Relaxed structures from a DFT study of Pd on Sn's site in SnO2 (P42/mnm)

They can include metastable forms and reference structures, such as a clean host or a free molecule. Learned potentials proposed many of the starting structures, and made any amorphous part.

A periodic cell (O48PdSn23, charge +2, net moment 2 μB), relaxed in DD-RSH-CAM:
72
Lattice="9.5187 0 0 0 9.5187 0 0 0 9.6027" pbc="T T T"
O 6.207 1.47 0.023
O 8.067 3.27 0.024
O 1.469 6.197 0.001
O 3.286 8.065 0
O 8.583 0.857 1.485
O 0.869 8.605 1.548
O 3.807 0.927 1.583
Sn 7.012 2.496 1.593
O 0.919 3.786 1.583
O 5.612 3.903 1.593
O 3.827 5.691 1.598
O 8.603 5.666 1.598
Sn 2.367 7.138 1.592
Sn 7.153 7.14 1.605
O 5.689 8.61 1.596
Sn 2.465 2.458 1.668
O 1.451 1.461 3.162
O 6.231 1.453 3.166
O 3.32 3.333 3.245
O 8.071 3.259 3.161
Sn 0 4.75 3.199
Sn 4.762 4.822 3.223
O 1.45 6.227 3.2
O 6.237 6.246 3.196
O 3.26 8.076 3.194
O 8.078 8.097 3.179
Sn 4.751 9.505 3.197
Sn 0.099 9.436 3.261
O 3.837 0.923 4.792
O 8.637 0.905 4.782
Sn 2.373 2.372 4.798
Sn 7.153 2.361 4.794
O 0.917 3.828 4.796
O 5.716 3.853 4.782
O 3.866 5.705 4.818
O 8.594 5.668 4.792
Sn 2.394 7.118 4.819
Sn 7.152 7.153 4.797
O 5.675 8.6 4.796
O 0.953 8.584 4.858
O 3.337 3.327 6.35
Sn 9.517 0.015 6.424
O 6.231 1.448 6.406
O 1.478 1.468 6.414
O 8.077 3.256 6.414
Sn 9.51 4.748 6.399
Sn 4.814 4.768 6.393
O 1.454 6.211 6.421
O 6.24 6.23 6.397
O 3.275 8.07 6.427
O 8.075 8.066 6.391
Sn 4.753 9.513 6.399
Sn 2.46 2.454 7.918
O 3.812 0.928 8.017
Sn 7.135 2.367 8.016
O 0.918 3.789 8.018
O 5.676 3.841 8.024
O 3.843 5.672 7.988
O 8.601 5.662 8.002
Sn 2.378 7.125 8.016
Sn 7.155 7.15 7.977
O 5.685 8.612 8.001
O 8.608 0.856 8.059
O 0.862 8.598 8.069
O 1.36 1.339 9.589
O 3.264 3.276 9.596
Sn 0 4.76 9.599
Sn 4.745 4.818 9.586
O 6.249 6.261 9.595
O 8.097 8.079 9.591
Pd 9.472 9.43 9.567
Sn 4.762 9.505 9.599
